Relaxed structures: CdHg4S5

In CdHg4S5, a fraction x of the Cd atoms was replaced by Zn. Every composition used one cell of 20 atoms with 2 of these sites, and the atoms and the lattice relaxed.

CdHg4S5 (F222), relaxed in PBE (VASP):
{"group": "F222", "cell": {"a": 5.992, "b": 5.993, "c": 29.894}, "sites": [["Cd", "4b", 0, 0, 0.5], ["Hg", "8g", 0, 0, 0.0992], ["Hg", "8g", 0, 0, 0.3003], ["S", "4c", 0.25, 0.25, 0.25], ["S", "8h", 0.25, 0.25, 0.0489], ["S", "8h", 0.25, 0.25, 0.6495]]}

ZnHg4S5 (F222), relaxed in PBE (VASP):
{"group": "F222", "cell": {"a": 5.855, "b": 5.858, "c": 29.753}, "sites": [["Hg", "8g", 0, 0, 0.0935], ["Hg", "8g", 0, 0, 0.3022], ["S", "4d", 0.25, 0.25, 0.75], ["S", "8h", 0.25, 0.25, 0.1457], ["S", "8h", 0.25, 0.25, 0.5411], ["Zn", "4b", 0, 0, 0.5]]}
